Orthorhombic CsEuBr3 from first principles

The starting structure is Materials Project mp-638685.

VASP relaxed the atoms and the lattice in PBE+U, with PBE PAW potentials (Br, Cs_sv, Eu), a 520 eV cutoff, Gaussian smearing of 0.05 eV, U = 6 eV on Eu f and 3×2×3 k-points along the computed cell's own vectors. The spins are collinear and spin–orbit coupling is left out, so no moment has an orbital part. An atom's moment is the part within a sphere round it, so the atoms' moments needn't add up to the cell's. In a test, a search of spin orders like the one below ended with antiparallel spins for three in four known antiferromagnets, and with parallel ones for seven in eight ferromagnets.

Computing times, on virtual CPUs of a shared Intel Xeon server
Method | k-points | Work | Runs | Total CPU time
PBE+U (VASP) | 3×2×3 | 1 cell of 20 atoms, relaxed | 4 | 8.9 h
A total includes any relaxation, mostly from another method's geometry, and further runs for band edges, spin states, other properties or references, whose cells and meshes can differ.

The PBE+U formation energy is against the pure elements, each relaxed by the same method. It includes the fitted corrections of Wang et al. (2021) that the Materials Project uses: −0.534 eV for each Br. In a test on known compounds, such values lay typically 0.05 eV per atom from measured enthalpies, and over 0.18 in one case of ten. It doesn't show whether the crystal is stable against other compounds.

The crystal is orthorhombic, Pnma (No. 62), with a = 8.518 Å, b = 11.902 Å, c = 8.313 Å. These and the sites are of the conventional cell, and the computed one has 20 atoms.

Element | Site | Position | Spin moment in PBE+U (μB)
Br | 8d | 0.2082, 0.0384, 0.7935 | −0.02
Br | 4c | 0.0174, 1/4, 0.4264 | −0.02
Cs | 4c | 0.0514, 3/4, 0.0132 | 0.00
Eu | 4b | 0, 0, 1/2 | 6.74

Property | Method and value
Net spin moment of the 20-atom cell | PBE+U gives 28.00 μB
Formation energy | PBE+U gives −2.332 eV/atom
Volume | PBE+U gives 42.14 Å³ per atom

In PBE+U the state given has parallel spins, and a gap at the computed k-points. Its spins started with sizes of 7 μB on Eu. The crystal was first relaxed from a start with parallel spins, and two other patterns of signs were then tried at that geometry. The first state is the one given. The nearest other had antiparallel spins that cancel, and lay within 1 meV per atom of Eu of it, above or below. So small a difference leaves the true order open. The relaxation kept the symmetry of the atoms and their starting spins. Any distortions of under 0.02 Å were then averaged out.

The measured lattice constant a is 8.3027 Å at 299 K (Ehrenberg et al., 2007), while PBE+U gives 8.518 Å. The measured lattice constant b is 11.785 Å at 299 K (Ehrenberg et al., 2007), while PBE+U gives 11.902 Å. The measured lattice constant c is 8.242 Å at 299 K (Ehrenberg et al., 2007), while PBE+U gives 8.313 Å.